Relaxed structures: Sc4Ge2Sb

In Sc4Ge2Sb, one Sb atom in 4 was replaced by Ga, As or Bi. All runs used one cell of 28 atoms, in which the atoms and the lattice relaxed.

Sc4Ge2Sb (I-42d), relaxed in r2SCAN:
{"group": "I-42d", "cell": {"a": 8.457, "c": 8.306}, "sites": [["Ge", "8d", 0.1316, 0.75, 0.625], ["Sb", "4a", 0, 0, 0], ["Sc", "16e", 0.0719, 0.6721, 0.935]]}

Sc4Ge2Sb (I-42d), relaxed in PBEsol:
{"group": "I-42d", "cell": {"a": 8.358, "c": 8.228}, "sites": [["Ge", "8d", 0.1317, 0.75, 0.625], ["Sb", "4a", 0, 0, 0], ["Sc", "16e", 0.0728, 0.672, 0.9367]]}

Sc4Ge2Sb (I-42d), relaxed in HSE06:
{"group": "I-42d", "cell": {"a": 8.455, "c": 8.288}, "sites": [["Ge", "8d", 0.1328, 0.75, 0.625], ["Sb", "4a", 0, 0, 0], ["Sc", "16e", 0.072, 0.6717, 0.935]]}

Ga substituting for Sb in Sc4Ge2Sb (I-42d), 1 in 4, relaxed in r2SCAN:
{"group": "P-4", "cell": {"a": 8.415, "c": 8.305}, "sites": [["Ga", "1d", 0.5, 0.5, 0.5], ["Ge", "4h", 0.1311, 0.7503, 0.6254], ["Ge", "4h", 0.2495, 0.371, 0.8772], ["Sb", "1a", 0, 0, 0], ["Sb", "2g", 0, 0.5, 0.251], ["Sc", "4h", 0.0727, 0.8276, 0.3156], ["Sc", "4h", 0.0729, 0.673, 0.9359], ["Sc", "4h", 0.1841, 0.4322, 0.5625], ["Sc", "4h", 0.3302, 0.4293, 0.1912]]}

Ga substituting for Sb in Sc4Ge2Sb (I-42d), 1 in 4, relaxed in PBEsol:
{"group": "P-4", "cell": {"a": 8.319, "c": 8.224}, "sites": [["Ga", "1d", 0.5, 0.5, 0.5], ["Ge", "4h", 0.1314, 0.7502, 0.6252], ["Ge", "4h", 0.2496, 0.3705, 0.8772], ["Sb", "1a", 0, 0, 0], ["Sb", "2g", 0, 0.5, 0.2509], ["Sc", "4h", 0.0734, 0.6726, 0.937], ["Sc", "4h", 0.0735, 0.8277, 0.3138], ["Sc", "4h", 0.1822, 0.4308, 0.5615], ["Sc", "4h", 0.3303, 0.4283, 0.1918]]}

Ga substituting for Sb in Sc4Ge2Sb (I-42d), 1 in 4, relaxed in HSE06:
{"group": "P-4", "cell": {"a": 8.415, "c": 8.294}, "sites": [["Ga", "1d", 0.5, 0.5, 0.5], ["Ge", "4h", 0.1312, 0.7504, 0.6256], ["Ge", "4h", 0.2494, 0.3701, 0.8776], ["Sb", "1a", 0, 0, 0], ["Sb", "2g", 0, 0.5, 0.2511], ["Sc", "4h", 0.0724, 0.8278, 0.3155], ["Sc", "4h", 0.0731, 0.673, 0.936], ["Sc", "4h", 0.1838, 0.4319, 0.5627], ["Sc", "4h", 0.3301, 0.4292, 0.1914]]}

As substituting for Sb in Sc4Ge2Sb (I-42d), 1 in 4, relaxed in r2SCAN:
{"group": "P-4", "cell": {"a": 8.399, "c": 8.286}, "sites": [["As", "1d", 0.5, 0.5, 0.5], ["Ge", "4h", 0.1312, 0.7502, 0.6252], ["Ge", "4h", 0.2499, 0.3707, 0.8765], ["Sb", "1a", 0, 0, 0], ["Sb", "2g", 0, 0.5, 0.2522], ["Sc", "4h", 0.0734, 0.6723, 0.9364], ["Sc", "4h", 0.0747, 0.8288, 0.315], ["Sc", "4h", 0.1849, 0.433, 0.5629], ["Sc", "4h", 0.3301, 0.4294, 0.1905]]}

As substituting for Sb in Sc4Ge2Sb (I-42d), 1 in 4, relaxed in PBEsol:
{"group": "P-4", "cell": {"a": 8.304, "c": 8.205}, "sites": [["As", "1d", 0.5, 0.5, 0.5], ["Ge", "4h", 0.1306, 0.7502, 0.6251], ["Ge", "4h", 0.25, 0.3703, 0.8773], ["Sb", "1a", 0, 0, 0], ["Sb", "2g", 0, 0.5, 0.2526], ["Sc", "4h", 0.0741, 0.672, 0.9379], ["Sc", "4h", 0.0754, 0.8288, 0.3134], ["Sc", "4h", 0.1847, 0.4319, 0.562], ["Sc", "4h", 0.3303, 0.4286, 0.1929]]}

As substituting for Sb in Sc4Ge2Sb (I-42d), 1 in 4, relaxed in HSE06:
{"group": "P-4", "cell": {"a": 8.396, "c": 8.272}, "sites": [["As", "1d", 0.5, 0.5, 0.5], ["Ge", "4h", 0.1322, 0.7504, 0.6252], ["Ge", "4h", 0.2499, 0.3697, 0.8767], ["Sb", "1a", 0, 0, 0], ["Sb", "2g", 0, 0.5, 0.2521], ["Sc", "4h", 0.0734, 0.6723, 0.9365], ["Sc", "4h", 0.0749, 0.8291, 0.3147], ["Sc", "4h", 0.1845, 0.4331, 0.5631], ["Sc", "4h", 0.3303, 0.4293, 0.1906]]}

Bi substituting for Sb in Sc4Ge2Sb (I-42d), 1 in 4, relaxed in r2SCAN:
{"group": "P-4", "cell": {"a": 8.476, "c": 8.321}, "sites": [["Bi", "1d", 0.5, 0.5, 0.5], ["Ge", "4h", 0.132, 0.7499, 0.625], ["Ge", "4h", 0.25, 0.3679, 0.8736], ["Sb", "1a", 0, 0, 0], ["Sb", "2g", 0, 0.5, 0.249], ["Sc", "4h", 0.0712, 0.8276, 0.3151], ["Sc", "4h", 0.0712, 0.672, 0.9342], ["Sc", "4h", 0.1681, 0.4264, 0.5651], ["Sc", "4h", 0.3269, 0.4278, 0.1814]]}

Bi substituting for Sb in Sc4Ge2Sb (I-42d), 1 in 4, relaxed in PBEsol:
{"group": "P-4", "cell": {"a": 8.375, "c": 8.246}, "sites": [["Bi", "1d", 0.5, 0.5, 0.5], ["Ge", "4h", 0.1322, 0.7499, 0.6251], ["Ge", "4h", 0.2499, 0.3679, 0.8735], ["Sb", "1a", 0, 0, 0], ["Sb", "2g", 0, 0.5, 0.249], ["Sc", "4h", 0.0721, 0.8277, 0.3134], ["Sc", "4h", 0.0722, 0.672, 0.9361], ["Sc", "4h", 0.1678, 0.4254, 0.5633], ["Sc", "4h", 0.3268, 0.4267, 0.183]]}

Bi substituting for Sb in Sc4Ge2Sb (I-42d), 1 in 4, relaxed in HSE06:
{"group": "P-4", "cell": {"a": 8.474, "c": 8.301}, "sites": [["Bi", "1d", 0.5, 0.5, 0.5], ["Ge", "4h", 0.1335, 0.7499, 0.625], ["Ge", "4h", 0.2499, 0.3665, 0.8735], ["Sb", "1a", 0, 0, 0], ["Sb", "2g", 0, 0.5, 0.249], ["Sc", "4h", 0.0712, 0.8278, 0.3152], ["Sc", "4h", 0.0713, 0.6715, 0.9342], ["Sc", "4h", 0.1676, 0.4263, 0.565], ["Sc", "4h", 0.3273, 0.4278, 0.1811]]}
